Relaxed structures: In2Ga2PAs3

One point defect at a time was put into In2Ga2PAs3: Ga vacancy (next to 3 As and 1 P); As-on-In antisite (next to 4 As); As interstitial. The perfect cell has 32 atoms. Its lattice was held, and the atoms relaxed.

In2Ga2PAs3 (R3m), relaxed in PBEsol (VASP):
{"group": "R3m", "cell": {"a": 4.117, "c": 40.433}, "sites": [["As", "3a", 0, 0, 0.2488], ["As", "3a", 0, 0, 0.7517], ["As", "3a", 0, 0, 0.9953], ["Ga", "3a", 0, 0, 0.3095], ["Ga", "3a", 0, 0, 0.563], ["In", "3a", 0, 0, 0.0603], ["In", "3a", 0, 0, 0.8166], ["P", "3a", 0, 0, 0.5048]]}

A neutral Ga vacancy (next to 3 As and 1 P) in In2Ga2PAs3 (R3m), 32-atom cell, relaxed in PBEsol (VASP):
{"group": "R3m", "cell": {"a": 8.234, "c": 40.433}, "sites": [["As", "3a", 0, 0, 0.2526], ["As", "3a", 0, 0, 0.5051], ["As", "3a", 0, 0, 0.7483], ["As", "9b", 0.0001, 0.5001, 0.5056], ["As", "9b", 0.0026, 0.5013, 0.747], ["As", "9b", 0.1726, 0.3453, 0.5868], ["Ga", "3a", 0, 0, 0.1919], ["Ga", "9b", 0.167, 0.3339, 0.5261], ["Ga", "9b", 0.1694, 0.3389, 0.2705], ["In", "3a", 0, 0, 0.4393], ["In", "3a", 0, 0, 0.6828], ["In", "9b", 0.0176, 0.5088, 0.681], ["In", "9b", 0.1672, 0.3344, 0.7737], ["P", "3a", 0, 0, 0.9841], ["P", "9b", 0.0021, 0.5011, 0.9956]]}

A neutral As-on-In antisite (next to 4 As) in In2Ga2PAs3 (R3m), 32-atom cell, spin-polarized, relaxed in PBEsol (VASP):
{"group": "R3m", "cell": {"a": 8.234, "c": 40.433}, "sites": [["As", "3a", 0, 0, 0.0048], ["As", "3a", 0, 0, 0.2477], ["As", "3a", 0, 0, 0.7514], ["As", "3a", 0, 0, 0.9386], ["As", "9b", 0.0001, 0.5001, 0.0053], ["As", "9b", 0.0002, 0.5001, 0.7514], ["As", "9b", 0.1678, 0.3356, 0.5817], ["Ga", "3a", 0, 0, 0.4367], ["Ga", "3a", 0, 0, 0.6906], ["Ga", "9b", 0, 0.5, 0.4366], ["Ga", "9b", 0.0007, 0.5003, 0.6906], ["In", "3a", 0, 0, 0.1828], ["In", "9b", 0.0035, 0.5017, 0.9405], ["In", "9b", 0.1668, 0.3336, 0.5163], ["P", "3a", 0, 0, 0.4951], ["P", "9b", 0, 0.5, 0.495]]}

A neutral As interstitial in In2Ga2PAs3 (R3m), 32-atom cell, spin-polarized, relaxed in PBEsol (VASP):
33
Lattice="-4.1172 7.1312 0 -4.1172 -7.1312 0 -4.1172 -2.3771 13.4778" pbc="T T T"
As -3.336 -3.014 0.225
As -4.963 4.117 0.227
In -6.21 -3.628 2.271
In -8.284 -0.042 2.393
In -4.134 -0.036 2.392
In -6.216 3.569 2.691
As -6.21 1.113 3.409
As -2.09 1.169 3.381
As -8.171 -2.393 3.468
As -4.255 -2.386 3.47
In -6.209 -5.981 6.005
In -6.209 1.172 6.03
In -8.22 -2.388 6.063
In -4.198 -2.388 6.064
P -6.209 5.895 6.847
P -8.255 -4.781 6.881
P -4.162 -4.78 6.881
P -6.21 -1.181 6.957
Ga -8.275 -4.81 9.228
Ga -10.326 -1.268 9.183
Ga -8.258 2.322 9.228
Ga -6.209 -1.242 9.283
As -6.208 -3.637 10.003
As -8.295 -0.062 9.953
As -4.122 -0.062 9.954
As -6.208 3.505 10.001
Ga -8.219 -7.219 12.364
Ga -6.208 -3.461 12.43
Ga -8.314 -0.086 12.363
Ga -10.325 -3.716 12.454
As -6.208 1 13.11
As -8.339 -2.385 13.231
As -4.077 -2.386 13.232
